Crystal record: Hf4PtSe6Te4 (P3m1)

The starting structure is that of HfSe2 (P-3m1), with 1/5 of the Hf replaced by Pt and 2/5 of the Se replaced by Te in one ordered arrangement.

How was it computed?
Our DFT code relaxed the cell in r2SCAN+D3(BJ), with our DFT code's soft PAW datasets, plane waves to 500 eV, Gaussian smearing of 0.1 eV. That geometry also served for LDA (VASP) and BEEF-vdW (VASP). A copy was also relaxed with rVV10 (our DFT code).

Computing times, on virtual CPUs of a shared AMD EPYC server
Method | k-points | One run
r2SCAN+D3(BJ) (our DFT code) | 9×9×1 | 2.9 min on 1 CPU
r2SCAN+D3(BJ) (VASP) | 9×9×1 | not given
rVV10 (our DFT code) | 9×9×1 | 2.2 min on 1 CPU
LDA (VASP) | 9×9×1 | not given
BEEF-vdW (VASP) | 9×9×1 | not given
r2SCAN+rVV10 (VASP) | 9×9×1 | not given
HSE06+D3(BJ) (our DFT code) | 9×9×1 | 2.5 min on 8 CPUs
One run is the wall time to compute the 15-atom cell from scratch, at fixed geometry with those k-points, plus any analysis of its bands, orbitals and charges, which differs between methods.

BEEF-vdW is a GGA with nonlocal correlation for dispersion forces, fitted with surface chemistry in mind. The density of states is a broadened average over interpolated bands, and can be 20% or more from the value at the Fermi level itself.

Where are the atoms?
The crystal is trigonal (P3m1). Its primitive cell in fractional coordinates:
a, b, c = 3.836, 3.836, 31.478 Å; α, β, γ = 90°, 90°, 120°
Se 0.6667 0.3333 0.1513
Se 0.3333 0.6667 0.0576
Se 0.6667 0.3333 0.5455
Se 0.3333 0.6667 0.4475
Se 0.6667 0.3333 0.7531
Se 0.6667 0.3333 0.961
Te 0.6667 0.3333 0.3423
Te 0.3333 0.6667 0.2374
Te 0.3333 0.6667 0.6508
Te 0.3333 0.6667 0.8584
Hf 0 0 0.0094
Hf 0 0 0.4006
Hf 0 0 0.5924
Hf 0 0 0.8
Pt 0 0 0.1926

What is known of its stability?
At 0 K, rVV10 finds no imaginary vibration at the zone centre.

What does the calculation predict?
Formation energy (eV/atom): r2SCAN+D3(BJ) gives −1.141, rVV10 gives −0.918
Bulk modulus (GPa): rVV10 gives 33
Density of states within 0.4 eV of E_F (states/eV per atom): r2SCAN+D3(BJ) gives 0.15, rVV10 gives 0.24, LDA gives 0.24, BEEF-vdW gives 0.21
Shear modulus (GPa): rVV10 gives 20